Relaxed structures: Ga6AlAs4Sb3

In Ga6AlAs4Sb3, one Sb atom in 9 (site 3 of 3) was replaced by Si, Se or Bi. All runs used one cell of 42 atoms, in which the atoms and the lattice relaxed.

Ga6AlAs4Sb3 (Cm), relaxed in HSE12s+SOC:
{"group": "Cm", "cell": {"a": 7.196, "b": 4.154, "c": 23.863, "beta": 95.77}, "sites": [["Al", "2a", 0.427, 0, 0.281], ["As", "2a", 0.0375, 0, 0.1127], ["As", "2a", 0.1081, 0.5, 0.8244], ["As", "2a", 0.2498, 0.5, 0.2493], ["As", "2a", 0.4616, 0, 0.3847], ["Ga", "2a", 0.003, 0, 0.0091], ["Ga", "2a", 0.0736, 0.5, 0.7207], ["Ga", "2a", 0.1393, 0, 0.4178], ["Ga", "2a", 0.2151, 0.5, 0.1453], ["Ga", "2a", 0.2857, 0, 0.8571], ["Ga", "2a", 0.3566, 0.5, 0.5695], ["Sb", "2a", 0.1764, 0, 0.5291], ["Sb", "2a", 0.3229, 0, 0.9687], ["Sb", "2a", 0.3934, 0.5, 0.6805]]}

Si substituting for Sb (site 3 of 3) in Ga6AlAs4Sb3 (Cm), 1 in 9, relaxed in r2SCAN:
42
Lattice="6.1863 -3.573 -0.0007 6.1851 3.571 -0.0014 2.0577 1.188 23.7087" pbc="T T T"
Sb 2.063 1.191 0.72
Sb 10.31 1.19 0.719
Si 6.187 1.19 0.752
Ga 6.184 1.189 3.174
Ga 2.061 1.19 3.354
Ga 10.308 1.188 3.352
As 6.186 -1.17 4.101
As 4.142 2.37 4.101
As 8.228 2.369 4.1
Ga 6.183 -1.183 6.532
Ga 4.13 2.374 6.532
Ga 8.236 2.374 6.532
Sb 4.117 -0.005 7.554
Sb 8.252 -0.006 7.553
Sb 12.37 0.004 7.552
Ga 4.119 -0.003 10.179
Ga 8.246 -0.004 10.178
Ga 12.368 -0.002 10.177
Sb 2.059 1.189 11.181
Sb 6.184 1.189 11.175
Sb 10.307 1.188 11.18
Ga 2.059 1.188 13.835
Ga 6.183 1.188 13.83
Ga 10.305 1.187 13.833
As 6.183 -1.193 14.611
As 4.121 2.379 14.611
As 8.244 2.378 14.615
Al 6.184 -1.193 17.081
Al 4.122 2.379 17.081
Al 8.245 2.379 17.087
As 4.125 0 17.835
As 8.246 -0.006 17.834
As 12.367 -0.001 17.833
Ga 4.12 -0.003 20.312
Ga 8.246 0 20.311
Ga 6.185 3.569 20.311
As 2.061 1.184 21.091
As 6.19 1.192 21.089
As 10.303 1.191 21.089
Ga 6.333 1.275 23.546
Ga 10.148 1.273 23.546
Ga 8.239 4.58 23.546

Si substituting for Sb (site 3 of 3) in Ga6AlAs4Sb3 (Cm), 1 in 9, relaxed in PBEsol:
42
Lattice="6.1765 -3.5656 -0.0006 6.1768 3.5662 -0.0013 2.0552 1.1866 23.6488" pbc="T T T"
Sb 2.059 1.189 0.715
Sb 10.294 1.189 0.713
Si 6.177 1.189 0.754
Ga 6.176 1.189 3.17
Ga 2.059 1.189 3.344
Ga 10.294 1.189 3.343
As 6.177 -1.166 4.083
As 4.138 2.366 4.083
As 8.216 2.366 4.083
Ga 6.175 -1.179 6.512
Ga 4.125 2.372 6.512
Ga 8.225 2.372 6.512
Sb 4.111 -0.004 7.537
Sb 8.241 -0.004 7.536
Sb 12.352 0.008 7.535
Ga 4.114 -0.002 10.155
Ga 8.236 -0.002 10.154
Ga 12.351 0.002 10.153
Sb 2.057 1.187 11.16
Sb 6.176 1.188 11.153
Sb 10.292 1.189 11.158
Ga 2.056 1.186 13.809
Ga 6.174 1.188 13.804
Ga 10.291 1.188 13.808
As 6.174 -1.189 14.567
As 4.115 2.375 14.567
As 8.232 2.376 14.572
Al 6.174 -1.189 17.036
Al 4.116 2.376 17.036
Al 8.233 2.376 17.043
As 4.118 0.001 17.79
As 8.233 -0.005 17.789
As 12.347 0.001 17.788
Ga 4.112 -0.003 20.263
Ga 8.233 0.002 20.263
Ga 6.177 3.563 20.263
As 2.056 1.183 21.035
As 6.178 1.19 21.035
As 10.288 1.19 21.034
Ga 6.327 1.276 23.486
Ga 10.135 1.276 23.485
Ga 8.231 4.574 23.485

Se substituting for Sb (site 3 of 3) in Ga6AlAs4Sb3 (Cm), 1 in 9, relaxed in r2SCAN:
42
Lattice="6.2318 -3.6003 0.0004 6.2297 3.5967 0.0007 2.0786 1.2001 23.7105" pbc="T T T"
Se 6.231 1.198 0.721
Sb 8.308 -2.4 0.761
Sb 10.385 1.195 0.761
Ga 2.075 1.198 3.413
Ga 6.225 1.195 3.414
Ga 10.382 1.196 3.414
As 6.233 -1.208 4.132
As 10.38 -1.197 4.132
As 8.309 2.398 4.129
Ga 6.228 -1.193 6.599
Ga 4.159 2.392 6.599
Ga 8.294 2.389 6.598
Sb 4.145 -0.006 7.565
Sb 8.31 -0.007 7.567
Sb 12.459 0.001 7.567
Ga 4.153 -0.002 10.212
Ga 8.309 -0.003 10.213
Ga 12.461 -0.002 10.214
Sb 2.077 1.199 11.18
Sb 6.231 1.198 11.177
Sb 10.384 1.197 11.18
Ga 2.08 1.2 13.837
Ga 6.233 1.199 13.836
Ga 10.387 1.199 13.838
As 6.234 -1.2 14.587
As 4.156 2.4 14.587
As 8.309 2.398 14.594
Al 6.236 -1.199 17.046
Al 4.158 2.4 17.046
Al 8.311 2.399 17.056
As 4.164 0.004 17.808
As 8.313 -0.005 17.806
As 12.462 0.002 17.806
Ga 4.165 0.005 20.272
Ga 8.311 -0.009 20.27
Ga 12.457 0.002 20.271
As 2.08 1.178 21.034
As 6.255 1.212 21.035
As 10.367 1.21 21.034
Ga 6.274 1.223 23.472
Ga 10.344 1.222 23.47
Ga 8.308 4.748 23.47

Se substituting for Sb (site 3 of 3) in Ga6AlAs4Sb3 (Cm), 1 in 9, relaxed in PBEsol:
42
Lattice="6.2169 -3.5922 0.0003 6.2145 3.5879 0.0006 2.0731 1.1969 23.6489" pbc="T T T"
Se 6.216 1.195 0.729
Sb 8.288 -2.394 0.764
Sb 10.361 1.192 0.765
Ga 2.071 1.195 3.406
Ga 6.21 1.191 3.395
Ga 10.358 1.193 3.407
As 6.219 -1.204 4.119
As 10.357 -1.195 4.119
As 8.287 2.391 4.115
Ga 6.213 -1.188 6.58
Ga 4.151 2.384 6.58
Ga 8.271 2.381 6.578
Sb 4.133 -0.008 7.547
Sb 8.292 -0.009 7.549
Sb 12.428 0.003 7.549
Ga 4.142 -0.003 10.183
Ga 8.289 -0.004 10.185
Ga 12.431 -0.002 10.185
Sb 6.216 1.195 11.147
Sb 2.072 1.196 11.153
Sb 10.359 1.194 11.153
Ga 2.073 1.196 13.801
Ga 6.217 1.196 13.798
Ga 10.36 1.195 13.802
As 6.218 -1.198 14.542
As 4.144 2.393 14.542
As 8.287 2.391 14.55
Al 6.221 -1.195 17.001
Al 4.149 2.395 17.001
Al 8.292 2.393 17.014
As 4.155 0.005 17.761
As 8.293 -0.005 17.759
As 12.432 0.002 17.76
Ga 4.155 0.005 20.223
Ga 8.289 -0.013 20.221
Ga 12.423 0.002 20.221
As 2.073 1.173 20.977
As 6.239 1.209 20.98
As 10.34 1.206 20.978
Ga 6.262 1.221 23.415
Ga 10.316 1.221 23.413
Ga 8.288 4.733 23.413

Bi substituting for Sb (site 3 of 3) in Ga6AlAs4Sb3 (Cm), 1 in 9, relaxed in r2SCAN:
42
Lattice="6.2409 -3.6031 0.0002 6.2409 3.6032 0.0004 2.0814 1.2017 23.798" pbc="T T T"
Sb 2.08 1.201 0.75
Bi 6.241 1.201 0.752
Sb 10.401 1.201 0.75
Ga 2.081 1.201 3.413
Ga 10.402 1.201 3.413
Ga 6.241 1.201 3.464
As 6.241 -1.208 4.194
As 10.396 -1.197 4.194
As 8.328 2.406 4.194
Ga 6.241 -1.208 6.647
Ga 10.396 -1.197 6.647
Ga 8.327 2.406 6.646
Sb 4.165 0.002 7.617
Sb 8.317 0.003 7.618
Sb 6.241 3.598 7.618
Ga 4.162 0.001 10.255
Ga 8.32 0.001 10.255
Ga 6.242 3.602 10.255
Sb 2.081 1.202 11.22
Sb 6.241 1.201 11.225
Sb 10.402 1.201 11.221
Ga 2.081 1.202 13.874
Ga 6.241 1.201 13.877
Ga 10.402 1.201 13.874
As 6.241 -1.201 14.642
As 4.161 2.402 14.642
As 8.322 2.402 14.639
Al 6.242 -1.201 17.106
Al 4.161 2.403 17.106
Al 8.322 2.403 17.102
As 4.16 0 17.853
As 8.322 0.003 17.853
As 6.244 3.602 17.853
Ga 4.161 0 20.323
Ga 8.322 0.002 20.323
Ga 6.243 3.603 20.323
As 8.322 -2.396 21.09
As 6.237 1.199 21.09
As 10.408 1.199 21.09
Ga 8.322 -2.354 23.536
Ga 6.2 1.178 23.536
Ga 10.444 1.178 23.536

Bi substituting for Sb (site 3 of 3) in Ga6AlAs4Sb3 (Cm), 1 in 9, relaxed in PBEsol:
42
Lattice="6.2276 -3.5955 0.0003 6.2276 3.5955 0.0006 2.0776 1.1995 23.7389" pbc="T T T"
Sb 2.076 1.198 0.756
Bi 6.227 1.198 0.761
Sb 10.379 1.198 0.757
Ga 2.077 1.199 3.413
Ga 10.38 1.199 3.414
Ga 6.228 1.199 3.469
As 6.228 -1.206 4.178
As 10.373 -1.194 4.178
As 8.311 2.402 4.178
Ga 6.228 -1.206 6.625
Ga 10.373 -1.194 6.625
Ga 8.311 2.401 6.625
Sb 4.157 0.003 7.601
Sb 8.299 0.003 7.601
Sb 6.228 3.59 7.601
Ga 4.154 0.001 10.229
Ga 8.303 0.002 10.229
Ga 6.229 3.594 10.229
Sb 2.077 1.199 11.196
Sb 6.228 1.199 11.202
Sb 10.381 1.199 11.197
Ga 2.076 1.199 13.843
Ga 6.227 1.198 13.847
Ga 10.38 1.198 13.844
As 6.228 -1.199 14.602
As 4.152 2.397 14.602
As 8.304 2.397 14.598
Al 6.229 -1.198 17.066
Al 4.153 2.398 17.066
Al 8.305 2.398 17.06
As 4.151 0 17.807
As 8.305 0.004 17.808
As 6.232 3.595 17.808
Ga 4.152 0 20.275
Ga 8.305 0.002 20.275
Ga 6.23 3.596 20.275
As 8.305 -2.39 21.029
As 6.224 1.196 21.029
As 10.386 1.197 21.029
Ga 8.305 -2.348 23.47
Ga 6.187 1.175 23.47
Ga 10.423 1.175 23.47

Bi substituting for Sb (site 3 of 3) in Ga6AlAs4Sb3 (Cm), 1 in 9, relaxed in HSE12s+SOC:
42
Lattice="6.2453 -3.6057 0.0001 6.2453 3.6058 0.0001 2.0822 1.2021 23.8196" pbc="T T T"
Sb 2.082 1.202 0.757
Bi 6.245 1.202 0.763
Sb 10.409 1.202 0.757
Ga 2.082 1.202 3.428
Ga 10.409 1.202 3.428
Ga 6.245 1.202 3.479
As 6.245 -1.21 4.203
As 10.402 -1.198 4.203
As 8.334 2.408 4.203
Ga 6.245 -1.209 6.665
Ga 10.403 -1.199 6.665
Ga 8.333 2.407 6.665
Sb 4.167 0.002 7.627
Sb 8.323 0.002 7.627
Sb 6.245 3.601 7.627
Ga 4.165 0.001 10.267
Ga 8.326 0.001 10.268
Ga 6.246 3.604 10.268
Sb 2.082 1.202 11.226
Sb 6.245 1.202 11.23
Sb 10.409 1.202 11.226
Ga 2.082 1.203 13.878
Ga 6.246 1.202 13.881
Ga 10.41 1.202 13.878
As 8.328 2.404 14.648
As 6.246 -1.202 14.651
As 4.164 2.404 14.651
Al 6.246 -1.202 17.114
Al 4.164 2.404 17.114
Al 8.328 2.404 17.109
As 4.162 -0.001 17.863
As 8.327 0.002 17.863
As 6.248 3.605 17.863
Ga 4.163 0 20.335
Ga 8.327 0.001 20.335
Ga 6.246 3.606 20.335
As 8.327 -2.399 21.105
As 6.241 1.2 21.105
As 10.413 1.2 21.105
Ga 8.327 -2.357 23.554
Ga 6.206 1.179 23.555
Ga 10.449 1.179 23.554
